Relaxed structures: InGa4Sb5

In InGa4Sb5, every Ga atom was replaced by B or Al. Each began in the structure of InGa4Sb5, and the atoms and the lattice relaxed within its symmetry.

InGa4Sb5 (Cm), relaxed in r2SCAN (VASP):
{"group": "Cm", "cell": {"a": 14.578, "b": 4.398, "c": 10.773, "beta": 119.47}, "sites": [["Ga", "2a", 0.1029, 0.5, 0.4026], ["Ga", "2a", 0.1977, 0, 0.7917], ["Ga", "2a", 0.4032, 0, 0.6084], ["Ga", "2a", 0.4967, 0.5, 0.9974], ["In", "2a", 0.2993, 0.5, 0.1995], ["Sb", "2a", 0.0022, 0, 0.7537], ["Sb", "2a", 0.0898, 0.5, 0.1473], ["Sb", "2a", 0.2022, 0, 0.5473], ["Sb", "2a", 0.2965, 0.5, 0.9356], ["Sb", "2a", 0.4096, 0, 0.3666]]}

InGa4Sb5 (Cm), relaxed in LDA (SIESTA):
{"group": "Cm", "cell": {"a": 14.441, "b": 4.36, "c": 10.669, "beta": 119.51}, "sites": [["Ga", "2a", 0.1029, 0.5, 0.4026], ["Ga", "2a", 0.1978, 0, 0.792], ["Ga", "2a", 0.4031, 0, 0.6084], ["Ga", "2a", 0.4971, 0.5, 0.9976], ["In", "2a", 0.2991, 0.5, 0.1992], ["Sb", "2a", 0.0021, 0, 0.7535], ["Sb", "2a", 0.09, 0.5, 0.1473], ["Sb", "2a", 0.202, 0, 0.5473], ["Sb", "2a", 0.2967, 0.5, 0.936], ["Sb", "2a", 0.4092, 0, 0.366]]}

InB4Sb5 (Cm), relaxed in r2SCAN (VASP):
{"group": "Cm", "cell": {"a": 12.903, "b": 3.853, "c": 9.595, "beta": 118.85}, "sites": [["B", "2a", 0.0107, 0, 0.0078], ["B", "2a", 0.0903, 0.5, 0.3752], ["B", "2a", 0.3071, 0.5, 0.2265], ["B", "2a", 0.3911, 0, 0.5932], ["In", "2a", 0.204, 0, 0.8042], ["Sb", "2a", 0.0693, 0.5, 0.5977], ["Sb", "2a", 0.2097, 0, 0.0934], ["Sb", "2a", 0.2928, 0.5, 0.4574], ["Sb", "2a", 0.4311, 0, 0.8564], ["Sb", "2a", 0.4939, 0.5, 0.2383]]}

InB4Sb5 (Cm), relaxed in PBEsol (VASP):
{"group": "Cm", "cell": {"a": 12.837, "b": 3.79, "c": 9.582, "beta": 118.67}, "sites": [["B", "2a", 0.0106, 0, 0.0077], ["B", "2a", 0.0902, 0.5, 0.3738], ["B", "2a", 0.3079, 0.5, 0.2283], ["B", "2a", 0.3908, 0, 0.5937], ["In", "2a", 0.2058, 0, 0.8075], ["Sb", "2a", 0.067, 0.5, 0.5935], ["Sb", "2a", 0.2098, 0, 0.0956], ["Sb", "2a", 0.2922, 0.5, 0.4574], ["Sb", "2a", 0.433, 0, 0.8561], ["Sb", "2a", 0.4928, 0.5, 0.2365]]}

InB4Sb5 (Cm), relaxed in LDA (SIESTA):
{"group": "Cm", "cell": {"a": 12.781, "b": 3.802, "c": 9.522, "beta": 118.72}, "sites": [["B", "2a", 0.109, 0.5, 0.4066], ["B", "2a", 0.1927, 0, 0.7731], ["B", "2a", 0.4098, 0, 0.6253], ["B", "2a", 0.4896, 0.5, 0.9926], ["In", "2a", 0.295, 0.5, 0.1941], ["Sb", "2a", 0.0067, 0, 0.7626], ["Sb", "2a", 0.0677, 0.5, 0.1438], ["Sb", "2a", 0.2075, 0, 0.5424], ["Sb", "2a", 0.2903, 0.5, 0.9055], ["Sb", "2a", 0.4316, 0, 0.4039]]}

InAl4Sb5 (Cm), relaxed in r2SCAN (VASP):
{"group": "Cm", "cell": {"a": 14.66, "b": 4.421, "c": 10.832, "beta": 119.45}, "sites": [["Al", "2a", 0.1026, 0.5, 0.4023], ["Al", "2a", 0.1981, 0, 0.7932], ["Al", "2a", 0.4027, 0, 0.607], ["Al", "2a", 0.4974, 0.5, 0.9978], ["In", "2a", 0.2991, 0.5, 0.1992], ["Sb", "2a", 0.0019, 0, 0.7532], ["Sb", "2a", 0.0905, 0.5, 0.1475], ["Sb", "2a", 0.2019, 0, 0.5478], ["Sb", "2a", 0.2971, 0.5, 0.9369], ["Sb", "2a", 0.4088, 0, 0.3649]]}

InAl4Sb5 (Cm), relaxed in LDA (SIESTA):
{"group": "Cm", "cell": {"a": 14.519, "b": 4.38, "c": 10.726, "beta": 119.47}, "sites": [["Al", "2a", 0.1026, 0.5, 0.4023], ["Al", "2a", 0.1981, 0, 0.7936], ["Al", "2a", 0.4025, 0, 0.6069], ["Al", "2a", 0.4977, 0.5, 0.998], ["In", "2a", 0.299, 0.5, 0.199], ["Sb", "2a", 0.0018, 0, 0.7529], ["Sb", "2a", 0.0908, 0.5, 0.1476], ["Sb", "2a", 0.2018, 0, 0.5479], ["Sb", "2a", 0.2973, 0.5, 0.9375], ["Sb", "2a", 0.4083, 0, 0.3643]]}

InAl4Sb5 (Cm), held on the lattice of InGa4Sb5, relaxed in r2SCAN (VASP):
{"group": "Cm", "cell": {"a": 14.577, "b": 4.398, "c": 10.772, "beta": 119.47}, "sites": [["Al", "2a", 0.0025, 0, 0.0021], ["Al", "2a", 0.0973, 0.5, 0.3928], ["Al", "2a", 0.302, 0.5, 0.2069], ["Al", "2a", 0.3973, 0, 0.5977], ["In", "2a", 0.201, 0, 0.8009], ["Sb", "2a", 0.0912, 0.5, 0.6349], ["Sb", "2a", 0.203, 0, 0.0633], ["Sb", "2a", 0.2981, 0.5, 0.4523], ["Sb", "2a", 0.4096, 0, 0.8525], ["Sb", "2a", 0.4981, 0.5, 0.2468]]}

InAl4Sb5 (Cm), held on the lattice of InGa4Sb5, relaxed in LDA (SIESTA):
{"group": "Cm", "cell": {"a": 14.446, "b": 4.358, "c": 10.672, "beta": 119.55}, "sites": [["Al", "2a", 0.1027, 0.5, 0.4024], ["Al", "2a", 0.1981, 0, 0.7934], ["Al", "2a", 0.4026, 0, 0.6071], ["Al", "2a", 0.4978, 0.5, 0.998], ["In", "2a", 0.2989, 0.5, 0.1988], ["Sb", "2a", 0.0019, 0, 0.753], ["Sb", "2a", 0.0907, 0.5, 0.1476], ["Sb", "2a", 0.2018, 0, 0.5478], ["Sb", "2a", 0.2972, 0.5, 0.9373], ["Sb", "2a", 0.4084, 0, 0.3645]]}
